CoAgTe4 (P21/c)

CoAgTe4 was derived from CoCuTe4 (P21/c; itself made from NiS2 by substitution) by replacing Cu by Ag.

Method
Structure relaxed by PBEsol in the program VASP. Relaxed separately: the machine-learned potential PET-OMat-S.

Computing times, on virtual CPUs of a shared server
Method | k-points | One run
PBEsol (VASP) | 5×5×5 | 2.3 min on 4 CPUs
PET-OMat-S | n/a | under 1 s on 1 CPU
One run is the wall time to compute the 12-atom cell from scratch, at fixed geometry with those k-points, plus any analysis of its bands, orbitals and charges, which differs between methods.

The density of states is a broadened average over interpolated bands, and can be 20% or more from the value at the Fermi level itself. The properties listed below are for a state with no moment on Co.

Properties
Property | Method and value
Formation energy (eV/atom) | PBEsol gives −0.138, PET-OMat-S gives −0.110
Volume per atom (Å³) | PBEsol gives 23.13, PET-OMat-S gives 24.72
Bulk modulus (GPa) | PET-OMat-S gives 60
Density of states within 0.4 eV of E_F (states/eV per atom) | PBEsol gives 0.46

It has no band gap in PBEsol, and the states at the Fermi level are mainly Co d and Te p.

Stability
At 0 K, PET-OMat-S finds no imaginary vibration at the zone centre.

Structure
Monoclinic, P21/c (No. 14), with a = 6.633 Å, b = 6.466 Å, c = 6.475 Å, β = 91.5°
Co 2c (0, 0, 1/2)
Ag 2b (1/2, 0, 0)
Te 4e (0.106, 0.854, 0.147), 4e (0.349, 0.388, 0.113)